Crystal record: SrYAgSe3 (C2/m)

The starting structure is a calculated one from the Open Quantum Materials Database.

Our DFT code relaxed the cell in r2SCAN, with our DFT code's soft PAW datasets, plane waves to 500 eV, Gaussian smearing of 0.02 eV. That geometry also served for the hybrid HSE06 (our DFT code). A copy was also relaxed with PBEsol (our DFT code).

Computing times, on virtual CPUs of a shared Intel Xeon server
Method | k-points | One run
r2SCAN (our DFT code) | 6×3×6 | 2.7 min on 2 CPUs
PBEsol (our DFT code) | 6×3×6 | 3.3 min on 2 CPUs
mBEEF (VASP) | 6×3×6 | not given
r2SCAN+SOC (our DFT code) | 6×3×6 | 4.9 min on 6 CPUs
HSE06 (our DFT code) | 4×2×4 | 3.5 min on 2 CPUs
DSH (our DFT code) | 4×2×4 | 4.5 min on 2 CPUs
One run is the wall time to compute the 12-atom cell from scratch, at fixed geometry with those k-points, plus any analysis of its bands, orbitals and charges, which differs between methods. One run of DSH (our DFT code) leaves out the run for its permittivity.

The crystal is monoclinic (C2/m). Its primitive cell in POSCAR format:
SrYAgSe3
1.0
0 4.129 0
-1.9662 0 8.4178
9.0608 -2.0645 -0.0142
Se Sr Y Ag
6 2 2 2
Direct
0 0 0
0.5 0.5 0
0.172 0.36 0.344
0.828 0.64 0.656
0.1818 0.824 0.3636
0.8182 0.176 0.6364
0.3684 0.9289 0.7368
0.6316 0.0711 0.2632
0.3351 0.4128 0.6701
0.6649 0.5872 0.3299
0.0274 0.712 0.0548
0.9726 0.288 0.9452

Sr has 7 Se at 3.11 to 3.29 Å; Y has 6 Se at 2.87 to 2.91 Å; Ag has 4 Se at 2.65 to 2.74 Å.

Band gap (eV): r2SCAN gives 1.10, HSE06 gives 1.58, PBEsol gives 0.61
Formation energy (eV/atom): r2SCAN gives −1.757, PBEsol gives −1.515
Volume per atom (Å³): r2SCAN gives 26.23, PBEsol gives 25.13
Bulk modulus (GPa): PBEsol gives 55
Harmonic-mean electron mass (m_e): r2SCAN gives 0.415, PBEsol gives 0.373
Harmonic-mean hole mass (m_e): r2SCAN gives 0.41, PBEsol gives 0.29

In r2SCAN the gap is indirect; the valence edge is mainly Se p and Ag d; the conduction edge is mainly Y d. The hybrid DSH in our DFT code disagrees on the band gap, giving 1.99 eV.

At 0 K, r2SCAN finds a vibration that is very soft or unstable.